Tetragonal Ta2VPd9 from first principles

Ta2VPd9 was derived from Ta2CrPd9 (P4/mmm) by replacing Cr by V.

Structure relaxed by r2SCAN in the program VASP. Relaxed separately: PBEsol (VASP) and the machine-learned potential SevenNet-l3i5.

Computing times, on virtual CPUs of a shared Intel Xeon server
Method | k-points | One run
r2SCAN (VASP) | 8×8×3 | not given
r2SCAN (GPAW) | 8×8×3 | 11 min on 8 CPUs
PBEsol (VASP) | 8×8×3 | not given
MVS (VASP) | 8×8×3 | not given
SevenNet-l3i5 | n/a | 1.3 s on 1 CPU
PBEsol+DMFT (w2dynamics) | 10×10×4 | not given
One run is the wall time to compute the 12-atom cell from scratch, at fixed geometry with those k-points, plus any analysis of its bands, orbitals and charges, which differs between methods. DMFT's k-points and times are for primitive cells, which can have fewer atoms, and one run covers its bands and all the iterations of its loop.

The density of states is a broadened average over interpolated bands, and can be 20% or more from the value at the Fermi level itself. The spins were started parallel, and another order may lie lower.

The crystal is tetragonal (P4/mmm). Its primitive cell in JSON:
{"lattice_angstrom": [[3.9363, 0.0, 0.0], [0.0, 3.9363, 0.0], [0.0, 0.0, 11.7741]], "species": ["V", "Pd", "Pd", "Pd", "Pd", "Pd", "Pd", "Pd", "Pd", "Pd", "Ta", "Ta"], "fractional": [[0.0, 0.0, 0.0], [0.5, 0.5, 0.0], [0.0, 0.5, 0.5], [0.5, 0.0, 0.5], [0.5, 0.5, 0.3365], [0.5, 0.5, 0.6635], [0.0, 0.5, 0.1704], [0.0, 0.5, 0.8296], [0.5, 0.0, 0.1704], [0.5, 0.0, 0.8296], [0.0, 0.0, 0.3264], [0.0, 0.0, 0.6736]]}

At 0 K, SevenNet-l3i5 finds no imaginary vibration in a supercell of 48 atoms.

Property | r2SCAN | PBEsol | SevenNet-l3i5
Formation energy (eV/atom) | −0.369 | −0.360 | −0.364
Spin moment per atom (μB) | 0.26 | 0.26 | n/a
Volume per atom (Å³) | 15.20 | 14.81 | 15.34
Bulk modulus (GPa) | n/a | n/a | 181
Density of states within 0.4 eV of E_F (states/eV per atom) | 0.70 | 0.89 | n/a

It has no band gap in r2SCAN, and the states at the Fermi level are mainly V d, Pd d and Ta d. Dynamical mean-field theory (PBEsol+DMFT in w2dynamics; U = 5.1 eV and J = 0.7 eV on Pd d; U = 4.9 eV and J = 0.64 eV on V d) describes the paramagnet at 600 K. Such results depend on U and J. The paramagnet is a metal whose carriers scatter strongly off the large moments of V, so no mass enhancement is given. It has unscreened d moments of up to 3.1 μB.